Relaxed structures: Mg2MnAu9

One point defect at a time was put into Mg2MnAu9: Mg-on-Au antisite (site 1 of 4); Au vacancy (site 2 of 4). The perfect cell has 24 atoms. Its lattice was held, and the atoms relaxed.

Mg2MnAu9 (P4/mmm), spin-polarized, relaxed in r2SCAN:
{"group": "P4/mmm", "cell": {"a": 4.093, "c": 12.338}, "sites": [["Au", "1c", 0.5, 0.5, 0], ["Au", "2e", 0, 0.5, 0.5], ["Au", "2h", 0.5, 0.5, 0.3322], ["Au", "4i", 0, 0.5, 0.1648], ["Mg", "2g", 0, 0, 0.3327], ["Mn", "1a", 0, 0, 0]]}

A neutral Mg-on-Au antisite (site 1 of 4) in Mg2MnAu9 (P4/mmm), 24-atom cell, spin-polarized, relaxed in r2SCAN:
{"group": "I4/mmm", "cell": {"a": 5.788, "c": 24.675}, "sites": [["Au", "2a", 0, 0, 0], ["Au", "4e", 0, 0, 0.1657], ["Au", "4e", 0, 0, 0.334], ["Au", "8f", 0.25, 0.25, 0.25], ["Au", "16m", 0.2485, 0.2485, 0.4195], ["Mg", "2b", 0, 0, 0.5], ["Mg", "8g", 0, 0.5, 0.1655], ["Mn", "4c", 0, 0.5, 0]]}

A neutral Mg-on-Au antisite (site 1 of 4) in Mg2MnAu9 (P4/mmm), 24-atom cell, spin-polarized, relaxed in PBEsol:
{"group": "I4/mmm", "cell": {"a": 5.744, "c": 24.389}, "sites": [["Au", "2a", 0, 0, 0], ["Au", "4e", 0, 0, 0.1656], ["Au", "4e", 0, 0, 0.3345], ["Au", "8f", 0.25, 0.25, 0.25], ["Au", "16m", 0.2489, 0.2489, 0.4199], ["Mg", "2b", 0, 0, 0.5], ["Mg", "8g", 0, 0.5, 0.1651], ["Mn", "4c", 0, 0.5, 0]]}

A neutral Au vacancy (site 2 of 4) in Mg2MnAu9 (P4/mmm), 24-atom cell, spin-polarized, relaxed in r2SCAN:
{"group": "Fmmm", "cell": {"a": 8.186, "b": 8.186, "c": 24.675}, "sites": [["Au", "4a", 0, 0, 0], ["Au", "8d", 0.25, 0, 0.25], ["Au", "8e", 0.25, 0.25, 0], ["Au", "8i", 0, 0, 0.1677], ["Au", "8i", 0, 0, 0.3344], ["Au", "16j", 0.25, 0.25, 0.1664], ["Au", "16n", 0.2478, 0, 0.4181], ["Mg", "16m", 0, 0.2443, 0.419], ["Mn", "8c", 0, 0.25, 0.25]]}

A neutral Au vacancy (site 2 of 4) in Mg2MnAu9 (P4/mmm), 24-atom cell, spin-polarized, relaxed in PBEsol:
{"group": "Fmmm", "cell": {"a": 8.123, "b": 8.123, "c": 24.389}, "sites": [["Au", "4a", 0, 0, 0], ["Au", "8d", 0.25, 0, 0.25], ["Au", "8e", 0.25, 0.25, 0], ["Au", "8i", 0, 0, 0.1685], ["Au", "8i", 0, 0, 0.3334], ["Au", "16j", 0.25, 0.25, 0.1673], ["Au", "16n", 0.2497, 0, 0.4174], ["Mg", "16m", 0, 0.2432, 0.4187], ["Mn", "8c", 0, 0.25, 0.25]]}
